SrLaC12 (P4/mmm)

The starting structure is that of LaB6 (Pm-3m), with B replaced by C and half of the La replaced by Sr in one ordered arrangement.

We optimised the atoms and lattice with plane-wave rev-vdW-DF2 in VASP, keeping the symmetry.

Computing times, on virtual CPUs of a shared server
Method | k-points | One run
rev-vdW-DF2 (VASP) | 7×7×3 | 3 min on 6 CPUs
r2SCAN+rVV10 (VASP) | 7×7×3 | 24 min on 2 CPUs
One run is the wall time to compute the 14-atom cell from scratch, at fixed geometry with those k-points, plus any analysis of its bands, orbitals and charges, which differs between methods.

A machine-learned potential finds that this structure, once disturbed, distorts and gains at least 911 meV per atom. The density of states is a broadened average over interpolated bands, and can be 20% or more from the value at the Fermi level itself. The orbitals' densities at the program's own Fermi level add up to more than the rev-vdW-DF2 density of states. Two such values in three are over 10% too low, and some by half. The formation energy's elemental references include diamond-cubic C. The k-mesh alone can make changes of about 3% in the density of states, so its trend here is hardly resolved. A review of the runs doubts the density of states, as the average over energy may be centred away from the program's own Fermi level.

Property | rev-vdW-DF2
Formation energy (eV/atom) | 1.455
Volume per atom (Å³) | 14.43
Density of states within 0.4 eV of E_F (states/eV per atom) | 0.65

It has no band gap in rev-vdW-DF2, and the states at the Fermi level are mainly La f and C p. In Quantum ESPRESSO, rev-vdW-DF2 gives a density of states within 0.4 eV of E_F of 0.56 states/eV per atom.

In rev-vdW-DF2 it is unstable against its elements.

data_SrLaC12
_symmetry_space_group_name_H-M 'P4/mmm'
_symmetry_Int_Tables_number 123
_cell_length_a 4.376
_cell_length_b 4.376
_cell_length_c 10.55
_cell_angle_alpha 90
_cell_angle_beta 90
_cell_angle_gamma 90
loop_
_atom_site_label
_atom_site_fract_x
_atom_site_fract_y
_atom_site_fract_z
C1 0.5 0.5 0.44
C2 0.5 0.5 0.1664
C3 0.1435 0.5 0.1711
Sr1 0 0 0
La1 0 0 0.5